Relaxed structures: HfB2

One point defect at a time was put into HfB2: B vacancy; Hf vacancy; H interstitial. The perfect cell has 24 atoms. Its lattice was held, and the atoms relaxed.

A neutral H interstitial in HfB2 (P6/mmm), 24-atom cell, relaxed in r2SCAN (VASP):
{"group": "P3m1", "cell": {"a": 6.267, "c": 6.956}, "sites": [["B", "1a", 0, 0, 0.2504], ["B", "1a", 0, 0, 0.736], ["B", "1b", "1/3", "2/3", 0.2435], ["B", "1b", "1/3", "2/3", 0.7421], ["B", "3d", 0.3325, 0.1663, 0.2424], ["B", "3d", 0.3369, 0.1684, 0.7381], ["B", "3d", 0.5, 0.0001, 0.2434], ["B", "3d", 0.5001, 0.0002, 0.7419], ["H", "1a", 0, 0, 0.9378], ["Hf", "1c", "2/3", "1/3", 0.4917], ["Hf", "1c", "2/3", "1/3", 0.9922], ["Hf", "3d", 0.1669, 0.3338, 0.4928], ["Hf", "3d", 0.1697, 0.3394, 0.9935]]}
